Relaxed structures: NaSbS2

In NaSbS2, every S atom was replaced by O, Se or Te. Each began in the structure of NaSbS2, and the atoms and the lattice relaxed within its symmetry.

NaSbS2 (C2/c), relaxed in PBEsol (VASP):
{"group": "C2/c", "cell": {"a": 8.036, "b": 8.074, "c": 6.812, "beta": 123.59}, "sites": [["Na", "4e", 0, 0.1328, 0.25], ["S", "8f", 0.2258, 0.4033, 0.2349], ["Sb", "4e", 0, 0.3937, 0.75]]}

NaSbS2 (C2/c), relaxed in LDA (SIESTA):
{"group": "C2/c", "cell": {"a": 7.835, "b": 7.858, "c": 6.798, "beta": 123.9}, "sites": [["Na", "4e", 0, 0.3674, 0.25], ["S", "8f", 0.2354, 0.1063, 0.2374], ["Sb", "4e", 0, 0.1139, 0.75]]}

NaSbO2 (C2/c), relaxed in PBEsol (VASP):
{"group": "C2/c", "cell": {"a": 7.457, "b": 7.42, "c": 5.574, "beta": 128.42}, "sites": [["Na", "4e", 0, 0.1225, 0.25], ["O", "8f", 0.2014, 0.4401, 0.244], ["Sb", "4e", 0, 0.3864, 0.75]]}

NaSbSe2 (C2/c), relaxed in PBEsol (VASP):
{"group": "C2/c", "cell": {"a": 8.213, "b": 8.354, "c": 7.132, "beta": 123.11}, "sites": [["Na", "4e", 0, 0.3648, 0.25], ["Sb", "4e", 0, 0.1045, 0.75], ["Se", "8f", 0.2338, 0.1047, 0.2321]]}

NaSbSe2 (C2/c), relaxed in HSE06 (VASP):
{"group": "C2/c", "cell": {"a": 8.465, "b": 8.72, "c": 7.152, "beta": 123.25}, "sites": [["Na", "4e", 0, 0.1364, 0.25], ["Sb", "4e", 0, 0.4035, 0.75], ["Se", "8f", 0.2251, 0.406, 0.2337]]}

NaSbTe2 (C2/c), relaxed in LDA (SIESTA):
{"group": "C2/c", "cell": {"a": 8.517, "b": 8.773, "c": 7.583, "beta": 123.8}, "sites": [["Na", "4e", 0, 0.0983, 0.75], ["Sb", "4e", 0, 0.3582, 0.25], ["Te", "8f", 0.2332, 0.358, 0.7378]]}

NaSbSe2 (C2/c), held on the lattice of NaSbS2, relaxed in PBEsol (VASP):
{"group": "C2/c", "cell": {"a": 8.036, "b": 8.074, "c": 6.812, "beta": 123.59}, "sites": [["Na", "4e", 0, 0.3676, 0.25], ["Sb", "4e", 0, 0.1178, 0.75], ["Se", "8f", 0.2427, 0.112, 0.2442]]}

NaSbSe2 (C2/c), held on the lattice of NaSbS2, relaxed in HSE06 (VASP):
{"group": "C2/c", "cell": {"a": 8.284, "b": 8.393, "c": 6.834, "beta": 124.23}, "sites": [["Na", "4e", 0, 0.3561, 0.25], ["Sb", "4e", 0, 0.1114, 0.75], ["Se", "8f", 0.2336, 0.0903, 0.2464]]}
